Relaxed structures: AuAlO2

Biaxial strain was applied to AuAlO2 in the (0001) plane. Positive strain is tensile. The atoms and the rest of the lattice relaxed, so that the only stress is the imposed one.

AuAlO2 (P63/mmc), relaxed in PBEsol (GPAW) (doubtful):
{"group": "P6_3/mmc", "cell": {"a": 2.906, "c": 12.277}, "sites": [["Al", "2a", 0, 0, 0], ["Au", "2c", "1/3", "2/3", 0.25], ["O", "4f", "1/3", "2/3", 0.0773]]}

AuAlO2 (P63/mmc), -1% biaxial strain in the (0001) plane, relaxed in PBEsol (GPAW) (doubtful):
{"group": "P6_3/mmc", "cell": {"a": 2.877, "c": 12.328}, "sites": [["Al", "2a", 0, 0, 0], ["Au", "2c", "1/3", "2/3", 0.25], ["O", "4f", "1/3", "2/3", 0.0777]]}

AuAlO2 (P63/mmc), -0.5% biaxial strain in the (0001) plane, relaxed in PBEsol (GPAW) (doubtful):
{"group": "P6_3/mmc", "cell": {"a": 2.892, "c": 12.303}, "sites": [["Al", "2a", 0, 0, 0], ["Au", "2c", "1/3", "2/3", 0.25], ["O", "4f", "1/3", "2/3", 0.0775]]}

AuAlO2 (P63/mmc), +0.5% biaxial strain in the (0001) plane, relaxed in PBEsol (GPAW) (doubtful):
{"group": "P6_3/mmc", "cell": {"a": 2.921, "c": 12.251}, "sites": [["Al", "2a", 0, 0, 0], ["Au", "2c", "1/3", "2/3", 0.25], ["O", "4f", "1/3", "2/3", 0.0771]]}

AuAlO2 (P63/mmc), +1% biaxial strain in the (0001) plane, relaxed in PBEsol (GPAW) (doubtful):
{"group": "P6_3/mmc", "cell": {"a": 2.935, "c": 12.226}, "sites": [["Al", "2a", 0, 0, 0], ["Au", "2c", "1/3", "2/3", 0.25], ["O", "4f", "1/3", "2/3", 0.0769]]}

AuAlO2 (P63/mmc), +1% biaxial strain in the (0001) plane, other dimensions held, relaxed in PBEsol (GPAW) (doubtful):
{"group": "P6_3/mmc", "cell": {"a": 2.935, "c": 12.277}, "sites": [["Al", "2a", 0, 0, 0], ["Au", "2c", "1/3", "2/3", 0.25], ["O", "4f", "1/3", "2/3", 0.077]]}
